Nb2WCN2 (Ima2)

This crystal was derived from Nb2WCN2 (Amm2; itself made from NbN by substitution) by rearranging the C and N atoms into a pattern of space group Ima2.

The geometry is from PBE (VASP, 520 eV cutoff) under symmetry constraints. Values from the machine-learned potential SevenNet-l3i5 follow a separate relaxation.

Computing times, on virtual CPUs of a shared server
Method | k-points | One run
PBE (VASP) | 7×7×7 | 2.7 min on 6 CPUs
r2SCAN (VASP) | 7×7×7 | 4.3 min on 16 CPUs
SevenNet-l3i5 | n/a | under 1 s on 1 CPU
One run is the wall time to compute the 12-atom cell from scratch, at fixed geometry with those k-points, plus any analysis of its bands, orbitals and charges, which differs between methods.

The density of states is a broadened average over interpolated bands, and can be 20% or more from the value at the Fermi level itself. The formation energy's elemental references include diamond-cubic C.

Property | PBE | SevenNet-l3i5
Formation energy (eV/atom) | −0.763 | −0.584
Volume per atom (Å³) | 10.83 | 11.06
Density of states within 0.4 eV of E_F (states/eV per atom) | 0.13 | n/a

It has no band gap in PBE, and the states at the Fermi level are mainly Nb d and W d.

At 0 K, SevenNet-l3i5 finds it unstable, with imaginary vibration at the zone centre (down to 88i cm⁻¹). In PBE another ordering, of space group Amm2, lies 5 meV/atom lower.

The crystal is orthorhombic (Ima2). Its primitive cell in POSCAR format:
Nb2WCN2
1.0
0 0 5.1159
-5.7385 0 0
2.8693 -4.4286 -2.558
N C Nb W
4 2 4 2
Direct
0.327 0.9994 0.9988
0.3282 0.5006 0.0012
0.0047 0.6635 0.327
0.6777 0.8365 0.673
0.999 0.1619 0.3239
0.6751 0.3381 0.6761
0.3346 0.5825 0.6666
0.3346 0.0841 0.6666
0.668 0.9175 0.3334
0.668 0.4159 0.3334
0.0008 0.75 0
0.0008 0.25 0